Relaxed structures: CoAg4Cu5

In CoAg4Cu5, every Co atom was replaced by Ti or Ru. Each began in the structure of CoAg4Cu5, and the atoms and the lattice relaxed within its symmetry.

CoAg4Cu5 (P3m1), spin-polarized, relaxed in PBEsol (GPAW):
{"group": "P3m1", "cell": {"a": 2.694, "c": 21.669}, "sites": [["Ag", "1a", 0, 0, 0.1456], ["Ag", "1c", "2/3", "1/3", 0.032], ["Ag", "1c", "2/3", "1/3", 0.2594], ["Ag", "1c", "2/3", "1/3", 0.4637], ["Co", "1a", 0, 0, 0.5662], ["Cu", "1a", 0, 0, 0.3615], ["Cu", "1a", 0, 0, 0.7475], ["Cu", "1a", 0, 0, 0.9295], ["Cu", "1c", "2/3", "1/3", 0.656], ["Cu", "1c", "2/3", "1/3", 0.8386]]}

TiAg4Cu5 (P3m1), relaxed in r2SCAN (VASP):
{"group": "P3m1", "cell": {"a": 2.761, "c": 22.036}, "sites": [["Ag", "1a", 0, 0, 0.1424], ["Ag", "1c", "2/3", "1/3", 0.0299], ["Ag", "1c", "2/3", "1/3", 0.2549], ["Ag", "1c", "2/3", "1/3", 0.4563], ["Cu", "1a", 0, 0, 0.355], ["Cu", "1a", 0, 0, 0.755], ["Cu", "1a", 0, 0, 0.9296], ["Cu", "1c", "2/3", "1/3", 0.6665], ["Cu", "1c", "2/3", "1/3", 0.8423], ["Ti", "1a", 0, 0, 0.5681]]}

RuAg4Cu5 (P3m1), spin-polarized, relaxed in r2SCAN (VASP) (doubtful):
{"group": "P3m1", "cell": {"a": 2.729, "c": 22.061}, "sites": [["Ag", "1a", 0, 0, 0.1435], ["Ag", "1c", "2/3", "1/3", 0.0301], ["Ag", "1c", "2/3", "1/3", 0.2571], ["Ag", "1c", "2/3", "1/3", 0.4583], ["Cu", "1a", 0, 0, 0.3579], ["Cu", "1a", 0, 0, 0.752], ["Cu", "1a", 0, 0, 0.9291], ["Cu", "1c", "2/3", "1/3", 0.6631], ["Cu", "1c", "2/3", "1/3", 0.8408], ["Ru", "1a", 0, 0, 0.5681]]}

TiAg4Cu5 (P3m1), held on the lattice of CoAg4Cu5, relaxed in PBEsol (GPAW):
{"group": "P3m1", "cell": {"a": 2.694, "c": 21.669}, "sites": [["Ag", "1a", 0, 0, 0.1432], ["Ag", "1c", "2/3", "1/3", 0.0323], ["Ag", "1c", "2/3", "1/3", 0.2541], ["Ag", "1c", "2/3", "1/3", 0.4552], ["Cu", "1a", 0, 0, 0.3542], ["Cu", "1a", 0, 0, 0.7546], ["Cu", "1a", 0, 0, 0.9321], ["Cu", "1c", "2/3", "1/3", 0.6649], ["Cu", "1c", "2/3", "1/3", 0.8433], ["Ti", "1a", 0, 0, 0.566]]}

TiAg4Cu5 (P3m1), held on the lattice of CoAg4Cu5, relaxed in r2SCAN (VASP):
{"group": "P3m1", "cell": {"a": 2.715, "c": 21.898}, "sites": [["Ag", "1a", 0, 0, 0.1427], ["Ag", "1c", "2/3", "1/3", 0.0305], ["Ag", "1c", "2/3", "1/3", 0.2547], ["Ag", "1c", "2/3", "1/3", 0.4559], ["Cu", "1a", 0, 0, 0.3548], ["Cu", "1a", 0, 0, 0.7549], ["Cu", "1a", 0, 0, 0.9302], ["Cu", "1c", "2/3", "1/3", 0.6662], ["Cu", "1c", "2/3", "1/3", 0.8425], ["Ti", "1a", 0, 0, 0.5675]]}
